Relaxed structures: Y6Zn2AlIn3

In Y6Zn2AlIn3, every Zn atom was replaced by Mg, Cu, Cd or Hg. Each began in the structure of Y6Zn2AlIn3, and the atoms and the lattice relaxed within its symmetry.

Y6Zn2AlIn3 (I4mm), relaxed in r2SCAN+SOC:
{"group": "I4mm", "cell": {"a": 5.119, "c": 22.591}, "sites": [["Al", "2a", 0, 0, 0.5884], ["In", "2a", 0, 0, 0.0887], ["In", "2a", 0, 0, 0.413], ["In", "2a", 0, 0, 0.9128], ["Y", "4b", 0, 0.5, 0.0028], ["Y", "4b", 0, 0.5, 0.1724], ["Y", "4b", 0, 0.5, 0.3252], ["Zn", "2a", 0, 0, 0.2486], ["Zn", "2a", 0, 0, 0.7479]]}

Y6Zn2AlIn3 (I4mm), relaxed in HSE06:
{"group": "I4mm", "cell": {"a": 5.132, "c": 22.6}, "sites": [["Al", "2a", 0, 0, 0.5883], ["In", "2a", 0, 0, 0.0885], ["In", "2a", 0, 0, 0.4131], ["In", "2a", 0, 0, 0.9129], ["Y", "4b", 0, 0.5, 0.0028], ["Y", "4b", 0, 0.5, 0.1718], ["Y", "4b", 0, 0.5, 0.3257], ["Zn", "2a", 0, 0, 0.2485], ["Zn", "2a", 0, 0, 0.7479]]}

Y6Zn2AlIn3 (I4mm), relaxed in HISS:
{"group": "I4mm", "cell": {"a": 5.131, "c": 22.545}, "sites": [["Al", "2a", 0, 0, 0.5883], ["In", "2a", 0, 0, 0.0886], ["In", "2a", 0, 0, 0.4132], ["In", "2a", 0, 0, 0.913], ["Y", "4b", 0, 0.5, 0.0028], ["Y", "4b", 0, 0.5, 0.1717], ["Y", "4b", 0, 0.5, 0.3258], ["Zn", "2a", 0, 0, 0.2485], ["Zn", "2a", 0, 0, 0.7478]]}

Y6Mg2AlIn3 (I4mm), relaxed in PBEsol:
{"group": "I4mm", "cell": {"a": 5.242, "c": 22.086}, "sites": [["Al", "2a", 0, 0, 0.5854], ["In", "2a", 0, 0, 0.0854], ["In", "2a", 0, 0, 0.4161], ["In", "2a", 0, 0, 0.9155], ["Mg", "2a", 0, 0, 0.249], ["Mg", "2a", 0, 0, 0.7483], ["Y", "4b", 0, 0.5, 0.0023], ["Y", "4b", 0, 0.5, 0.1643], ["Y", "4b", 0, 0.5, 0.3336]]}

Y6Mg2AlIn3 (I4mm), relaxed in r2SCAN+SOC:
{"group": "I4mm", "cell": {"a": 5.309, "c": 22.314}, "sites": [["Al", "2a", 0, 0, 0.5856], ["In", "2a", 0, 0, 0.0857], ["In", "2a", 0, 0, 0.4159], ["In", "2a", 0, 0, 0.9152], ["Mg", "2a", 0, 0, 0.249], ["Mg", "2a", 0, 0, 0.7483], ["Y", "4b", 0, 0.5, 0.0022], ["Y", "4b", 0, 0.5, 0.1645], ["Y", "4b", 0, 0.5, 0.3335]]}

Y6Mg2AlIn3 (I4mm), relaxed in HSE06:
{"group": "I4mm", "cell": {"a": 5.294, "c": 22.381}, "sites": [["Al", "2a", 0, 0, 0.5861], ["In", "2a", 0, 0, 0.0861], ["In", "2a", 0, 0, 0.4154], ["In", "2a", 0, 0, 0.9149], ["Mg", "2a", 0, 0, 0.2489], ["Mg", "2a", 0, 0, 0.7483], ["Y", "4b", 0, 0.5, 0.0023], ["Y", "4b", 0, 0.5, 0.165], ["Y", "4b", 0, 0.5, 0.3328]]}

Y6Mg2AlIn3 (I4mm), relaxed in HISS:
{"group": "I4mm", "cell": {"a": 5.293, "c": 22.38}, "sites": [["Al", "2a", 0, 0, 0.5861], ["In", "2a", 0, 0, 0.0861], ["In", "2a", 0, 0, 0.4155], ["In", "2a", 0, 0, 0.9149], ["Mg", "2a", 0, 0, 0.2489], ["Mg", "2a", 0, 0, 0.7483], ["Y", "4b", 0, 0.5, 0.0022], ["Y", "4b", 0, 0.5, 0.165], ["Y", "4b", 0, 0.5, 0.3329]]}

Y6Cu2AlIn3 (I4mm), relaxed in PBEsol:
{"group": "I4mm", "cell": {"a": 4.91, "c": 23.183}, "sites": [["Al", "2a", 0, 0, 0.5897], ["Cu", "2a", 0, 0, 0.2482], ["Cu", "2a", 0, 0, 0.7479], ["In", "2a", 0, 0, 0.09], ["In", "2a", 0, 0, 0.4117], ["In", "2a", 0, 0, 0.9117], ["Y", "4b", 0, 0.5, 0.0032], ["Y", "4b", 0, 0.5, 0.1762], ["Y", "4b", 0, 0.5, 0.321]]}

Y6Cu2AlIn3 (I4mm), relaxed in r2SCAN+SOC:
{"group": "I4mm", "cell": {"a": 4.981, "c": 23.339}, "sites": [["Al", "2a", 0, 0, 0.5896], ["Cu", "2a", 0, 0, 0.2483], ["Cu", "2a", 0, 0, 0.7478], ["In", "2a", 0, 0, 0.0901], ["In", "2a", 0, 0, 0.4117], ["In", "2a", 0, 0, 0.9117], ["Y", "4b", 0, 0.5, 0.0032], ["Y", "4b", 0, 0.5, 0.1762], ["Y", "4b", 0, 0.5, 0.321]]}

Y6Cu2AlIn3 (I4mm), relaxed in HSE06:
{"group": "I4mm", "cell": {"a": 5.0, "c": 23.338}, "sites": [["Al", "2a", 0, 0, 0.5894], ["Cu", "2a", 0, 0, 0.2482], ["Cu", "2a", 0, 0, 0.7478], ["In", "2a", 0, 0, 0.0899], ["In", "2a", 0, 0, 0.4119], ["In", "2a", 0, 0, 0.912], ["Y", "4b", 0, 0.5, 0.0034], ["Y", "4b", 0, 0.5, 0.1753], ["Y", "4b", 0, 0.5, 0.3218]]}

Y6Cu2AlIn3 (I4mm), relaxed in HISS:
{"group": "I4mm", "cell": {"a": 5.003, "c": 23.292}, "sites": [["Al", "2a", 0, 0, 0.5894], ["Cu", "2a", 0, 0, 0.2481], ["Cu", "2a", 0, 0, 0.7477], ["In", "2a", 0, 0, 0.0899], ["In", "2a", 0, 0, 0.4119], ["In", "2a", 0, 0, 0.912], ["Y", "4b", 0, 0.5, 0.0032], ["Y", "4b", 0, 0.5, 0.1751], ["Y", "4b", 0, 0.5, 0.3221]]}

Y6Cd2AlIn3 (I4mm), relaxed in PBEsol:
{"group": "I4mm", "cell": {"a": 5.178, "c": 22.308}, "sites": [["Al", "2a", 0, 0, 0.5854], ["Cd", "2a", 0, 0, 0.2487], ["Cd", "2a", 0, 0, 0.748], ["In", "2a", 0, 0, 0.0856], ["In", "2a", 0, 0, 0.4161], ["In", "2a", 0, 0, 0.9156], ["Y", "4b", 0, 0.5, 0.0025], ["Y", "4b", 0, 0.5, 0.1661], ["Y", "4b", 0, 0.5, 0.3316]]}

Y6Cd2AlIn3 (I4mm), relaxed in r2SCAN+SOC:
{"group": "I4mm", "cell": {"a": 5.242, "c": 22.565}, "sites": [["Al", "2a", 0, 0, 0.5855], ["Cd", "2a", 0, 0, 0.2488], ["Cd", "2a", 0, 0, 0.748], ["In", "2a", 0, 0, 0.0857], ["In", "2a", 0, 0, 0.416], ["In", "2a", 0, 0, 0.9155], ["Y", "4b", 0, 0.5, 0.0025], ["Y", "4b", 0, 0.5, 0.1662], ["Y", "4b", 0, 0.5, 0.3316]]}

Y6Cd2AlIn3 (I4mm), relaxed in HSE06:
{"group": "I4mm", "cell": {"a": 5.247, "c": 22.585}, "sites": [["Al", "2a", 0, 0, 0.5855], ["Cd", "2a", 0, 0, 0.2487], ["Cd", "2a", 0, 0, 0.748], ["In", "2a", 0, 0, 0.0856], ["In", "2a", 0, 0, 0.4161], ["In", "2a", 0, 0, 0.9157], ["Y", "4b", 0, 0.5, 0.0026], ["Y", "4b", 0, 0.5, 0.1659], ["Y", "4b", 0, 0.5, 0.3318]]}

Y6Cd2AlIn3 (I4mm), relaxed in HISS:
{"group": "I4mm", "cell": {"a": 5.244, "c": 22.567}, "sites": [["Al", "2a", 0, 0, 0.5854], ["Cd", "2a", 0, 0, 0.2486], ["Cd", "2a", 0, 0, 0.748], ["In", "2a", 0, 0, 0.0856], ["In", "2a", 0, 0, 0.4162], ["In", "2a", 0, 0, 0.9158], ["Y", "4b", 0, 0.5, 0.0025], ["Y", "4b", 0, 0.5, 0.1658], ["Y", "4b", 0, 0.5, 0.3319]]}

Y6Hg2AlIn3 (I4mm), relaxed in PBEsol:
{"group": "I4mm", "cell": {"a": 5.15, "c": 22.447}, "sites": [["Al", "2a", 0, 0, 0.5853], ["Hg", "2a", 0, 0, 0.2486], ["Hg", "2a", 0, 0, 0.7478], ["In", "2a", 0, 0, 0.0855], ["In", "2a", 0, 0, 0.4162], ["In", "2a", 0, 0, 0.9158], ["Y", "4b", 0, 0.5, 0.0026], ["Y", "4b", 0, 0.5, 0.167], ["Y", "4b", 0, 0.5, 0.3308]]}

Y6Hg2AlIn3 (I4mm), relaxed in r2SCAN+SOC:
{"group": "I4mm", "cell": {"a": 5.201, "c": 22.718}, "sites": [["Al", "2a", 0, 0, 0.5856], ["Hg", "2a", 0, 0, 0.2488], ["Hg", "2a", 0, 0, 0.7477], ["In", "2a", 0, 0, 0.0859], ["In", "2a", 0, 0, 0.4158], ["In", "2a", 0, 0, 0.9154], ["Y", "4b", 0, 0.5, 0.0027], ["Y", "4b", 0, 0.5, 0.1678], ["Y", "4b", 0, 0.5, 0.33]]}

Y6Hg2AlIn3 (I4mm), relaxed in HSE06:
{"group": "I4mm", "cell": {"a": 5.22, "c": 22.667}, "sites": [["Al", "2a", 0, 0, 0.5854], ["Hg", "2a", 0, 0, 0.2486], ["Hg", "2a", 0, 0, 0.7477], ["In", "2a", 0, 0, 0.0857], ["In", "2a", 0, 0, 0.4161], ["In", "2a", 0, 0, 0.9157], ["Y", "4b", 0, 0.5, 0.0027], ["Y", "4b", 0, 0.5, 0.1671], ["Y", "4b", 0, 0.5, 0.3306]]}

Y6Hg2AlIn3 (I4mm), relaxed in HISS:
{"group": "I4mm", "cell": {"a": 5.218, "c": 22.653}, "sites": [["Al", "2a", 0, 0, 0.5853], ["Hg", "2a", 0, 0, 0.2486], ["Hg", "2a", 0, 0, 0.7477], ["In", "2a", 0, 0, 0.0856], ["In", "2a", 0, 0, 0.4162], ["In", "2a", 0, 0, 0.9158], ["Y", "4b", 0, 0.5, 0.0027], ["Y", "4b", 0, 0.5, 0.167], ["Y", "4b", 0, 0.5, 0.3307]]}

Y6Mg2AlIn3 (I4mm), held on the lattice of Y6Zn2AlIn3, relaxed in r2SCAN:
{"group": "I4mm", "cell": {"a": 5.12, "c": 22.603}, "sites": [["Al", "2a", 0, 0, 0.5859], ["In", "2a", 0, 0, 0.0861], ["In", "2a", 0, 0, 0.4154], ["In", "2a", 0, 0, 0.9151], ["Mg", "2a", 0, 0, 0.2489], ["Mg", "2a", 0, 0, 0.7484], ["Y", "4b", 0, 0.5, 0.0024], ["Y", "4b", 0, 0.5, 0.1656], ["Y", "4b", 0, 0.5, 0.3322]]}

Y6Mg2AlIn3 (I4mm), held on the lattice of Y6Zn2AlIn3, relaxed in PBEsol:
{"group": "I4mm", "cell": {"a": 5.051, "c": 22.405}, "sites": [["Al", "2a", 0, 0, 0.5858], ["In", "2a", 0, 0, 0.0858], ["In", "2a", 0, 0, 0.4156], ["In", "2a", 0, 0, 0.9153], ["Mg", "2a", 0, 0, 0.2489], ["Mg", "2a", 0, 0, 0.7484], ["Y", "4b", 0, 0.5, 0.0024], ["Y", "4b", 0, 0.5, 0.1655], ["Y", "4b", 0, 0.5, 0.3323]]}

Y6Mg2AlIn3 (I4mm), held on the lattice of Y6Zn2AlIn3, relaxed in r2SCAN+SOC:
{"group": "I4mm", "cell": {"a": 5.119, "c": 22.592}, "sites": [["Al", "2a", 0, 0, 0.5859], ["In", "2a", 0, 0, 0.086], ["In", "2a", 0, 0, 0.4154], ["In", "2a", 0, 0, 0.9151], ["Mg", "2a", 0, 0, 0.2489], ["Mg", "2a", 0, 0, 0.7484], ["Y", "4b", 0, 0.5, 0.0024], ["Y", "4b", 0, 0.5, 0.1655], ["Y", "4b", 0, 0.5, 0.3322]]}

Y6Mg2AlIn3 (I4mm), held on the lattice of Y6Zn2AlIn3, relaxed in HSE06:
{"group": "I4mm", "cell": {"a": 5.132, "c": 22.601}, "sites": [["Al", "2a", 0, 0, 0.5863], ["In", "2a", 0, 0, 0.0864], ["In", "2a", 0, 0, 0.4151], ["In", "2a", 0, 0, 0.9148], ["Mg", "2a", 0, 0, 0.2488], ["Mg", "2a", 0, 0, 0.7484], ["Y", "4b", 0, 0.5, 0.0024], ["Y", "4b", 0, 0.5, 0.166], ["Y", "4b", 0, 0.5, 0.3317]]}

Y6Mg2AlIn3 (I4mm), held on the lattice of Y6Zn2AlIn3, relaxed in HISS:
{"group": "I4mm", "cell": {"a": 5.131, "c": 22.546}, "sites": [["Al", "2a", 0, 0, 0.5863], ["In", "2a", 0, 0, 0.0864], ["In", "2a", 0, 0, 0.4151], ["In", "2a", 0, 0, 0.9148], ["Mg", "2a", 0, 0, 0.2488], ["Mg", "2a", 0, 0, 0.7484], ["Y", "4b", 0, 0.5, 0.0024], ["Y", "4b", 0, 0.5, 0.1659], ["Y", "4b", 0, 0.5, 0.3318]]}
